Relaxed structures: GeSb2Te4

Films of GeSb2Te4 with (10-11) faces were cut to different thicknesses. Each has the bulk's composition, and bare surfaces. Indices refer to the conventional cell of the ordered crystal (R-3m). The in-plane lattice was held at the bulk's, and all atoms relaxed.

The (10-11) surface of GeSb2Te4 (R-3m), 7.5 Å film, relaxed in PBE (VASP):
14
Lattice="13.381 -0.0001 0 -0.6986 4.2671 0 0 0 19.9338" pbc="T T F"
Te 7.786 3.465 5.859
Sb 6.945 1.137 7.315
Te 1.494 0.245 7.418
Ge -0.205 2.157 8.574
Te 10.605 3.927 8.769
Sb 4.6 2.944 8.992
Te 8.728 1.429 9.682
Te 3.256 0.533 10.251
Sb 6.686 3.285 10.942
Te 0.681 2.302 11.165
Ge 11.49 4.072 11.36
Te 10.49 1.717 12.515
Sb 5.039 0.825 12.618
Te 3.5 2.764 14.075
